Relaxed structures: La3Sn

Films of La3Sn with (111) faces were cut to different thicknesses. Each has the bulk's composition, and bare surfaces. The in-plane lattice was held at the bulk's, and all atoms relaxed.

The (111) surface of La3Sn (Pm-3m), 5.8 Å film, relaxed in PBE (VASP):
8
Lattice="7.1414 0 0 -3.5707 6.1846 0 0 0 15.9154" pbc="T T F"
Sn 3.571 2.062 6.62
La 0 2.204 6.582
La -1.662 5.083 6.582
La 1.662 5.083 6.582
La 1.908 1.102 9.334
La 5.233 1.102 9.334
La 3.571 3.981 9.334
Sn 0 4.123 9.295

The (111) surface of La3Sn (Pm-3m), 8.7 Å film, relaxed in PBE (VASP):
12
Lattice="7.1414 0 0 -3.5707 6.1846 0 0 0 18.8309" pbc="T T F"
La 0 2.19 6.509
La -1.674 5.09 6.509
La 1.674 5.09 6.509
Sn 3.571 2.062 6.608
La 1.785 1.031 9.415
La 5.356 1.031 9.415
Sn 0 4.123 9.415
La 3.571 4.123 9.415
Sn 0 0 12.223
La -1.674 3.156 12.322
La 1.674 3.156 12.322
La 0 6.057 12.322

The (111) surface of La3Sn (Pm-3m), 11.7 Å film, relaxed in PBE (VASP):
16
Lattice="7.1414 0 0 -3.5707 6.1846 0 0 0 21.7463" pbc="T T F"
La 0 2.187 6.513
La -1.677 5.091 6.513
La 1.677 5.091 6.513
Sn 3.571 2.062 6.579
La 1.796 1.037 9.388
La 5.346 1.037 9.388
Sn 0 4.123 9.35
La 3.571 4.111 9.388
Sn 0 0 12.396
La 3.571 0.012 12.359
La 1.796 3.086 12.359
La 5.346 3.086 12.359
La 0 1.937 15.233
Sn 3.571 2.062 15.167
La -1.894 5.216 15.233
La 1.894 5.216 15.233
